Relaxed structures: AgCu2Al4

Films of AgCu2Al4 were cut with (0001) or (10-11) faces. Each has the bulk's composition, and bare surfaces. Indices refer to the conventional cell of the ordered crystal (R-3m). The in-plane lattice was held at the bulk's, and all atoms relaxed.

The (0001) surface of AgCu2Al4 (R-3m), 15.3 Å film, relaxed in r2SCAN:
7
Lattice="2.7874 0 0 -1.3937 2.414 0 0 0 25.9685" pbc="T T F"
Al 1.394 0.805 6.465
Al 0 1.609 8.823
Cu 0 0 10.775
Ag 1.394 0.805 12.984
Cu 0 1.609 15.193
Al 0 0 17.145
Al 1.394 0.805 19.504

The (0001) surface of AgCu2Al4 (R-3m), 15.3 Å film, relaxed in PBEsol:
7
Lattice="2.7867 0 0 -1.3934 2.4134 0 0 0 25.9685" pbc="T T F"
Al 1.393 0.804 6.489
Al 0 1.609 8.863
Cu 0 0 10.808
Ag 1.393 0.804 12.984
Cu 0 1.609 15.161
Al 0 0 17.105
Al 1.393 0.804 19.479

The (10-11) surface of AgCu2Al4 (R-3m), 12.0 Å film, relaxed in r2SCAN:
35
Lattice="15.4637 0.0024 0 -0.2516 2.776 0 0 0 24.6766" pbc="T T F"
Al 11.05 2.401 6.457
Al 8.683 0.787 7.097
Ag 14.66 1.329 7.222
Cu 1.527 0.138 7.625
Al 6.206 1.962 7.769
Al 3.933 0.357 8.481
Cu 12.656 2.547 8.474
Al 10.812 0.98 8.888
Cu 1.915 1.573 9.553
Al 8.377 2.159 9.561
Ag 14.942 2.754 9.812
Al 6.197 0.562 10.233
Cu 12.82 1.162 10.687
Al 3.824 1.746 11.041
Al 10.656 2.365 11.246
Cu 1.894 0.172 11.721
Al 8.43 0.764 11.968
Ag 14.96 1.356 12.338
Al 6.026 1.946 12.709
Cu 12.562 2.538 12.955
Al 3.8 0.344 13.431
Al 10.631 0.964 13.636
Cu 1.635 1.548 13.99
Al 8.259 2.148 14.444
Ag 14.726 2.734 14.865
Al 6.079 0.551 15.116
Cu 12.541 1.137 15.124
Al 3.644 1.73 15.789
Cu 1.8 0.163 16.202
Al 10.523 2.353 16.196
Al 8.25 0.748 16.907
Cu 12.929 2.571 17.052
Ag 15.259 1.383 17.455
Al 5.773 1.923 17.58
Al 3.406 0.309 18.22

The (10-11) surface of AgCu2Al4 (R-3m), 12.0 Å film, relaxed in PBEsol:
35
Lattice="15.4257 -0.0007 0 -0.2516 2.7753 0 0 0 24.6766" pbc="T T F"
Al 11.261 2.42 6.489
Al 8.718 0.79 7.039
Ag 14.506 1.315 7.257
Cu 1.408 0.128 7.642
Al 6.184 1.96 7.72
Al 3.856 0.35 8.431
Cu 12.625 2.544 8.621
Al 10.774 0.977 8.89
Cu 1.882 1.57 9.542
Al 8.344 2.155 9.536
Ag 14.913 2.751 9.842
Al 6.156 0.558 10.199
Cu 12.812 1.161 10.755
Al 3.789 1.743 11.024
Al 10.648 2.364 11.255
Cu 1.865 0.169 11.698
Al 8.414 0.763 11.966
Ag 14.923 1.353 12.338
Al 6.006 1.944 12.711
Cu 12.554 2.537 12.979
Al 3.772 0.342 13.422
Al 10.631 0.964 13.652
Cu 1.608 1.545 13.922
Al 8.264 2.148 14.477
Ag 14.68 2.73 14.834
Al 6.076 0.551 15.14
Cu 12.538 1.137 15.134
Al 3.646 1.73 15.786
Cu 1.795 0.163 16.056
Al 10.563 2.357 16.245
Al 8.235 0.747 16.957
Cu 13.012 2.579 17.034
Ag -0.086 1.391 17.42
Al 5.702 1.916 17.638
Al 3.158 0.286 18.187
